Zr3PtSi4 (Pm)

This crystal was modelled from TiSi (Pnma) by replacing 75% of the Ti by Zr in an ordered pattern, then replacing Ti by Pt.

We optimised the atoms and lattice with plane-wave PBEsol in VASP, keeping the symmetry. For comparison we relaxed it with the machine-learned potential SevenNet-0.

Computing times, on virtual CPUs of a shared server
Method | k-points | One run
PBEsol (VASP) | 7×9×5 | not given
r2SCAN (GPAW) | 7×9×5 | 3.4 min on 8 CPUs
SevenNet-0 | n/a | under 1 s on 1 CPU
One run is the wall time to compute the 8-atom cell from scratch, at fixed geometry with those k-points, plus any analysis of its bands, orbitals and charges, which differs between methods.

The density of states is a broadened average over interpolated bands, and can be 20% or more from the value at the Fermi level itself.

The crystal is monoclinic (Pm). Its primitive cell in POSCAR format:
Zr3PtSi4
1.0
0 5.2123 0.3561
3.838 0 0
0 -0.5547 -6.8003
Si Zr Pt
4 3 1
Direct
0.9077 0.25 0.4702
0.1935 0.75 0.5407
0.3226 0.75 0.9949
0.5842 0.25 0.933
0.39 0.25 0.2993
0.6973 0.75 0.6764
0.8541 0.75 0.177
0.0507 0.25 0.9086

Formation energy (eV/atom): PBEsol gives −0.777, SevenNet-0 gives −0.768
Volume per atom (Å³): PBEsol gives 16.91, SevenNet-0 gives 17.38
Bulk modulus (GPa): SevenNet-0 gives 123
Density of states at E_F (states/eV per atom): PBEsol gives 0.50

It has no band gap in PBEsol, and the states at the Fermi level are mainly Zr d.

At 0 K, SevenNet-0 finds no imaginary vibration in a supercell of 64 atoms.